Crystal record: PtIr2CuAl4 (P4mm)

This crystal was modelled from RuIr2CuAl4 (P4mm; itself made from RuAl by substitution) by replacing Ru by Pt.

Method
The geometry is from r2SCAN (our DFT code, 500 eV cutoff) under symmetry constraints. Values from PBEsol (our DFT code) follow a separate relaxation.

Computing times, on virtual CPUs of a shared AMD EPYC server
Method | k-points | One run
r2SCAN (our DFT code) | 14×14×4 | 1.9 min on 1 CPU
PBEsol (our DFT code) | 14×14×4 | 70 s on 1 CPU
MS-PBEl (VASP) | 14×14×4 | not given
r2SCAN+D3(BJ) (our DFT code) | 14×14×4 | 56 s on 1 CPU
HISS (our DFT code) | 11×11×3 | 63 s on 6 CPUs
HSE06 (our DFT code) | 11×11×3 | 45 s on 6 CPUs
One run is the wall time to compute the 8-atom cell from scratch, at fixed geometry with those k-points, plus any analysis of its bands, orbitals and charges, which differs between methods.

The resistivity is only the part that phonons cause in a perfect, ordered crystal, by the Boltzmann equation with harmonic phonons and no thermal expansion. In tests, half of 74 compounds measured 1.1 to 2 times r2SCAN's value, or 1.2 to 2.1 times PBEsol's, in part from their defects. A quarter measured more, carbides often several times as much, and a few about a third less than was computed. Spin-orbit coupling is left out, and can matter with Ir or Pt: in tests with Ta, W, Re, Ir and Pt, leaving it out put the resistivity 4 to 36% low. The mean over directions is the inverse of the mean conductivity, and is near a polycrystal's value.

Structure
The crystal is tetragonal, P4mm (No. 99), with a = 3.004 Å, c = 11.989 Å. Its sites are Al 1a (0, 0, 0.0019), 1a (0, 0, 0.2527), 1a (0, 0, 0.5025), 1a (0, 0, 0.7431); Cu 1b (1/2, 1/2, 0.6215); Pt 1b (1/2, 1/2, 0.8725); Ir 1b (1/2, 1/2, 0.1268), 1b (1/2, 1/2, 0.3790).

Stability
At 0 K, r2SCAN finds no imaginary vibration in a supercell of 256 atoms.

Properties
Property | r2SCAN | PBEsol
Formation energy (eV/atom) | −0.823 | −0.752
Volume per atom (Å³) | 13.52 | 13.47
Resistivity from phonons at 300 K (mean over directions), in μΩ cm | 17.4 | 18.1
Bulk modulus (GPa) | n/a | 200

It has no band gap in r2SCAN. It has none in HISS or HSE06 either.